Relaxed structures: SiO2

Films of SiO2 with (110) faces were cut to different thicknesses. Each has the bulk's composition, and bare surfaces. The in-plane lattice was held at the bulk's, and all atoms relaxed.

SiO2 (I-4), relaxed in LDA (GPAW):
{"group": "I-4", "cell": {"a": 8.706, "c": 4.964}, "sites": [["O", "8g", 0.0057, 0.2966, 0.6581], ["O", "8g", 0.1995, 0.2283, 0.0485], ["Si", "8g", 0.1746, 0.6775, 0.7263]]}

The (110) surface of SiO2 (I-4), 6.2 Å film, relaxed in LDA (GPAW):
12
Lattice="6.6357 -0.0001 0 -1.8547 4.6017 0 0 0 18.8319" pbc="T T F"
O 2.388 1.726 6.817
Si 3.095 0.604 7.563
O 4.667 0.566 7.936
O 0.521 3.971 8.309
Si 5.507 0.432 9.327
O 4.663 3.775 9.264
Si -0.414 3.395 9.505
O -0.269 1.787 9.568
O 4.434 0.199 10.523
O 0.099 4.074 10.896
Si 3.06 0.59 11.269
O 2.791 1.889 12.015

The (110) surface of SiO2 (I-4), 12.3 Å film, relaxed in LDA (GPAW):
24
Lattice="6.6357 -0.0001 0 -1.8547 4.6017 0 0 0 24.9873" pbc="T T F"
O 2.268 1.851 6.968
Si 2.956 0.669 7.634
O 4.535 0.556 7.956
O 0.367 4 8.293
Si 5.388 0.438 9.336
O 4.538 3.773 9.301
O -0.378 1.791 9.541
Si -0.531 3.401 9.499
O 4.35 0.249 10.563
O 0.002 4.016 10.903
Si 3.125 0.137 11.605
O 2.683 1.626 12.064
O 1.72 3.913 12.924
Si 2.435 2.533 13.382
O 3.849 2.892 14.084
O 1.474 1.764 14.425
O 5.666 1.552 15.446
Si 4.66 2.819 15.489
Si 0.595 1.181 15.652
O -1.105 4.174 15.686
O 3.597 2.628 16.694
O 1.128 1.858 17.031
Si 2.187 3.033 17.353
O 1.863 4.363 18.02

The (110) surface of SiO2 (I-4), 18.5 Å film, relaxed in LDA (GPAW):
36
Lattice="6.6357 -0.0001 0 -1.8547 4.6017 0 0 0 31.1427" pbc="T T F"
O 2.232 1.862 6.935
Si 2.918 0.685 7.613
O 4.496 0.577 7.941
O 0.33 4.018 8.276
Si 5.349 0.458 9.32
O 4.499 3.793 9.283
O -0.417 1.81 9.526
Si -0.57 3.42 9.482
O 4.312 0.267 10.548
O -0.038 4.036 10.886
Si 3.086 0.157 11.589
O 2.651 1.65 12.044
O 1.678 3.932 12.908
Si 2.314 2.516 13.371
O 3.67 2.806 14.198
O 1.251 1.724 14.288
O 5.551 1.513 15.516
Si 4.554 2.789 15.55
Si 0.493 1.153 15.593
O -1.195 4.143 15.627
O 1.119 1.778 16.944
O 3.612 2.675 16.854
Si 2.296 2.509 17.772
O 1.773 3.971 18.235
O 2.654 1.652 19.099
Si 3.376 0.274 19.554
O 4.791 0.633 20.257
O 0.561 4.105 20.595
O 4.753 3.894 21.616
Si 5.602 0.559 21.661
Si -0.317 3.523 21.823
O -0.164 1.914 21.859
O 4.539 0.365 22.866
O 0.214 4.201 23.202
Si 3.131 0.77 23.53
O 2.81 2.095 24.208
